Relaxed structures: Hf2ZrMoPb2

One point defect at a time was put into Hf2ZrMoPb2: Zr vacancy; Pb-on-Hf antisite; Zr-on-Pb antisite. The perfect cell has 36 atoms. Its lattice was held, and the atoms relaxed.

Hf2ZrMoPb2 (C2/m), relaxed in PBEsol:
{"group": "C2/m", "cell": {"a": 15.807, "b": 3.727, "c": 4.619, "beta": 106.99}, "sites": [["Hf", "4i", 0.1469, 0.5, 0.6465], ["Mo", "2c", 0, 0, 0.5], ["Pb", "4i", 0.1551, 0, 0.1548], ["Zr", "2b", 0, 0.5, 0]]}

A neutral Zr vacancy in Hf2ZrMoPb2 (C2/m), 36-atom cell, relaxed in PBEsol:
{"group": "C2/m", "cell": {"a": 15.807, "b": 11.18, "c": 9.238, "beta": 106.99}, "sites": [["Hf", "4i", 0.1403, 0, 0.8138], ["Hf", "4i", 0.1406, 0, 0.3267], ["Hf", "8j", 0.1466, 0.331, 0.3183], ["Hf", "8j", 0.152, 0.3294, 0.831], ["Mo", "4i", 0.0013, 0.5, 0.7511], ["Mo", "8j", 0.0013, 0.1756, 0.7469], ["Pb", "4i", 0.1605, 0.5, 0.5807], ["Pb", "4i", 0.1622, 0.5, 0.0801], ["Pb", "8j", 0.1366, 0.1539, 0.0686], ["Pb", "8j", 0.1537, 0.1701, 0.5765], ["Zr", "2c", 0, 0, 0.5], ["Zr", "4g", 0, 0.3458, 0], ["Zr", "4h", 0, 0.3402, 0.5]]}

A neutral Pb-on-Hf antisite in Hf2ZrMoPb2 (C2/m), 36-atom cell, relaxed in PBEsol:
36
Lattice="0 9.2384 0 5.5898 -2.3096 7.5587 5.5898 2.3096 -7.5587" pbc="T T T"
Pb 5.59 2.346 -5.217
Pb 5.59 6.894 -5.224
Pb 3.742 4.62 -2.367
Pb 7.438 4.62 -2.367
Pb 3.739 9.239 -2.367
Pb 7.441 9.239 -2.367
Hf 1.87 2.298 -2.202
Hf 5.59 2.301 -2.224
Hf 9.31 2.298 -2.202
Hf 1.903 6.945 -2.163
Hf 5.59 6.935 -2.214
Hf 9.277 6.945 -2.163
Zr 1.867 0.013 -0.01
Zr 9.312 0.013 -0.01
Mo 0 2.305 0
Mo 3.652 2.311 -0.044
Mo 7.527 2.311 -0.044
Zr 1.884 4.602 -0.005
Zr 5.59 4.623 0.014
Zr 9.295 4.602 -0.005
Mo 3.75 6.928 0.011
Mo 7.43 6.928 0.011
Zr 5.59 9.231 0.007
Hf 1.84 2.308 2.204
Pb 5.59 2.309 2.186
Hf 9.339 2.308 2.204
Hf 1.744 6.931 2.197
Hf 5.59 6.929 2.239
Hf 9.435 6.931 2.197
Pb 3.673 -0.076 2.356
Pb 7.507 -0.076 2.356
Pb 3.672 4.697 2.38
Pb 7.508 4.697 2.38
Pb 5.59 2.324 5.248
Pb 5.59 6.917 5.213
Mo 5.59 4.622 7.553

A neutral Zr-on-Pb antisite in Hf2ZrMoPb2 (C2/m), 36-atom cell, relaxed in PBEsol:
36
Lattice="0 9.2384 0 5.5898 -2.3096 7.5587 5.5898 2.3096 -7.5587" pbc="T T T"
Mo 5.589 4.632 -7.544
Pb 5.566 2.38 -5.213
Pb 5.685 6.961 -5.202
Pb 3.727 4.552 -2.375
Pb 7.547 9.155 -2.447
Pb 7.398 4.565 -2.29
Pb 3.727 9.209 -2.331
Hf 1.812 2.229 -2.243
Hf 5.641 2.229 -2.243
Hf 9.316 2.329 -2.229
Hf 1.862 6.913 -2.227
Hf 5.591 6.913 -2.227
Hf 9.316 6.767 -2.047
Zr 1.8 0.034 -0.054
Zr 5.653 0.034 -0.054
Zr 9.316 0.039 -0.005
Mo 3.727 2.284 -0.024
Mo 7.453 2.322 0.014
Zr 9.316 4.579 0.039
Mo 3.727 6.948 -0.038
Mo 7.46 6.926 0.006
Mo 11.173 6.926 0.006
Zr 1.97 4.592 0.058
Zr 5.483 4.592 0.058
Hf 1.848 7.031 2.112
Hf 5.605 7.031 2.112
Hf 1.968 2.326 2.248
Hf 5.485 2.326 2.248
Hf 9.316 2.395 2.231
Hf 9.316 6.924 2.239
Pb 3.727 0.011 2.27
Pb 7.477 0.071 2.346
Pb 7.357 4.651 2.357
Zr 3.727 4.77 2.511
Pb 5.496 6.845 5.111
Pb 5.645 2.256 5.269
